Relaxed structures: Ba2SrHfTi2O9

Biaxial strain was applied to Ba2SrHfTi2O9 in the (001) plane. Positive strain is tensile. Indices refer to the conventional cell of the ordered crystal (Cmmm). The atoms and the rest of the lattice relaxed, so that the only stress is the imposed one.

Ba2SrHfTi2O9 (Cmmm), unstable to distortion according to a learned potential, relaxed in r2SCAN (VASP):
{"group": "Cmmm", "cell": {"a": 5.697, "b": 17.058, "c": 4.044}, "sites": [["Ba", "4j", 0, 0.1703, 0.5], ["Hf", "2a", 0, 0, 0], ["O", "2d", 0, 0, 0.5], ["O", "4e", 0.25, 0.25, 0], ["O", "4j", 0, 0.3342, 0.5], ["O", "8p", 0.2389, 0.4155, 0], ["Sr", "2c", 0, 0.5, 0.5], ["Ti", "4i", 0, 0.334, 0]]}

Ba2SrHfTi2O9 (Cmmm), unstable to distortion according to a learned potential, relaxed in PBE (VASP):
{"group": "Cmmm", "cell": {"a": 5.734, "b": 17.174, "c": 4.073}, "sites": [["Ba", "4j", 0, 0.1708, 0.5], ["Hf", "2a", 0, 0, 0], ["O", "2d", 0, 0, 0.5], ["O", "4e", 0.25, 0.25, 0], ["O", "4j", 0, 0.3339, 0.5], ["O", "8p", 0.239, 0.4154, 0], ["Sr", "2c", 0, 0.5, 0.5], ["Ti", "4i", 0, 0.334, 0]]}

Ba2SrHfTi2O9 (Cmmm), -2% biaxial strain in the (001) plane, relaxed in r2SCAN (VASP):
{"group": "Cmmm", "cell": {"a": 5.583, "b": 16.717, "c": 4.097}, "sites": [["Ba", "4j", 0, 0.1698, 0.5], ["Hf", "2a", 0, 0, 0], ["O", "2d", 0, 0, 0.5], ["O", "4e", 0.25, 0.25, 0], ["O", "4j", 0, 0.3346, 0.5], ["O", "8p", 0.239, 0.4152, 0], ["Sr", "2c", 0, 0.5, 0.5], ["Ti", "4i", 0, 0.3333, 0]]}

Ba2SrHfTi2O9 (Cmmm), -2% biaxial strain in the (001) plane, relaxed in PBE (VASP):
{"group": "Cmmm", "cell": {"a": 5.62, "b": 16.83, "c": 4.126}, "sites": [["Ba", "4j", 0, 0.1701, 0.5], ["Hf", "2a", 0, 0, 0], ["O", "2d", 0, 0, 0.5], ["O", "4e", 0.25, 0.25, 0], ["O", "4j", 0, 0.3343, 0.5], ["O", "8p", 0.239, 0.415, 0], ["Sr", "2c", 0, 0.5, 0.5], ["Ti", "4i", 0, 0.3333, 0]]}

Ba2SrHfTi2O9 (Cmmm), -1% biaxial strain in the (001) plane, relaxed in r2SCAN (VASP):
{"group": "Cmmm", "cell": {"a": 5.64, "b": 16.887, "c": 4.069}, "sites": [["Ba", "4j", 0, 0.17, 0.5], ["Hf", "2a", 0, 0, 0], ["O", "2d", 0, 0, 0.5], ["O", "4e", 0.25, 0.25, 0], ["O", "4j", 0, 0.3344, 0.5], ["O", "8p", 0.2389, 0.4154, 0], ["Sr", "2c", 0, 0.5, 0.5], ["Ti", "4i", 0, 0.3336, 0]]}

Ba2SrHfTi2O9 (Cmmm), -1% biaxial strain in the (001) plane, relaxed in PBE (VASP):
{"group": "Cmmm", "cell": {"a": 5.677, "b": 17.002, "c": 4.099}, "sites": [["Ba", "4j", 0, 0.1704, 0.5], ["Hf", "2a", 0, 0, 0], ["O", "2d", 0, 0, 0.5], ["O", "4e", 0.25, 0.25, 0], ["O", "4j", 0, 0.3341, 0.5], ["O", "8p", 0.239, 0.4152, 0], ["Sr", "2c", 0, 0.5, 0.5], ["Ti", "4i", 0, 0.3336, 0]]}

Ba2SrHfTi2O9 (Cmmm), +1% biaxial strain in the (001) plane, relaxed in r2SCAN (VASP):
{"group": "Cmmm", "cell": {"a": 5.754, "b": 17.229, "c": 4.02}, "sites": [["Ba", "4j", 0, 0.1707, 0.5], ["Hf", "2a", 0, 0, 0], ["O", "2d", 0, 0, 0.5], ["O", "4e", 0.25, 0.25, 0], ["O", "4j", 0, 0.3341, 0.5], ["O", "8p", 0.2388, 0.4157, 0], ["Sr", "2c", 0, 0.5, 0.5], ["Ti", "4i", 0, 0.3344, 0]]}

Ba2SrHfTi2O9 (Cmmm), +1% biaxial strain in the (001) plane, relaxed in PBE (VASP):
{"group": "Cmmm", "cell": {"a": 5.792, "b": 17.345, "c": 4.048}, "sites": [["Ba", "4j", 0, 0.1713, 0.5], ["Hf", "2a", 0, 0, 0], ["O", "2d", 0, 0, 0.5], ["O", "4e", 0.25, 0.25, 0], ["O", "4j", 0, 0.3338, 0.5], ["O", "8p", 0.2389, 0.4156, 0], ["Sr", "2c", 0, 0.5, 0.5], ["Ti", "4i", 0, 0.3345, 0]]}

Ba2SrHfTi2O9 (Cmmm), +2% biaxial strain in the (001) plane, relaxed in r2SCAN (VASP):
{"group": "Cmmm", "cell": {"a": 5.811, "b": 17.399, "c": 3.998}, "sites": [["Ba", "4j", 0, 0.1712, 0.5], ["Hf", "2a", 0, 0, 0], ["O", "2d", 0, 0, 0.5], ["O", "4e", 0.25, 0.25, 0], ["O", "4j", 0, 0.334, 0.5], ["O", "8p", 0.2387, 0.4159, 0], ["Sr", "2c", 0, 0.5, 0.5], ["Ti", "4i", 0, 0.3349, 0]]}

Ba2SrHfTi2O9 (Cmmm), +2% biaxial strain in the (001) plane, relaxed in PBE (VASP):
{"group": "Cmmm", "cell": {"a": 5.849, "b": 17.517, "c": 4.026}, "sites": [["Ba", "4j", 0, 0.1718, 0.5], ["Hf", "2a", 0, 0, 0], ["O", "2d", 0, 0, 0.5], ["O", "4e", 0.25, 0.25, 0], ["O", "4j", 0, 0.3338, 0.5], ["O", "8p", 0.2387, 0.4158, 0], ["Sr", "2c", 0, 0.5, 0.5], ["Ti", "4i", 0, 0.335, 0]]}

Ba2SrHfTi2O9 (Cmmm), +2% biaxial strain in the (001) plane, other dimensions held, relaxed in r2SCAN (VASP):
{"group": "Cmmm", "cell": {"a": 5.811, "b": 17.399, "c": 4.044}, "sites": [["Ba", "4j", 0, 0.1713, 0.5], ["Hf", "2a", 0, 0, 0], ["O", "2d", 0, 0, 0.5], ["O", "4e", 0.25, 0.25, 0], ["O", "4j", 0, 0.3342, 0.5], ["O", "8p", 0.2389, 0.4158, 0], ["Sr", "2c", 0, 0.5, 0.5], ["Ti", "4i", 0, 0.3349, 0]]}

Ba2SrHfTi2O9 (Cmmm), +2% biaxial strain in the (001) plane, other dimensions held, relaxed in PBE (VASP):
{"group": "Cmmm", "cell": {"a": 5.849, "b": 17.517, "c": 4.073}, "sites": [["Ba", "4j", 0, 0.1719, 0.5], ["Hf", "2a", 0, 0, 0], ["O", "2d", 0, 0, 0.5], ["O", "4e", 0.25, 0.25, 0], ["O", "4j", 0, 0.334, 0.5], ["O", "8p", 0.2389, 0.4157, 0], ["Sr", "2c", 0, 0.5, 0.5], ["Ti", "4i", 0, 0.335, 0]]}
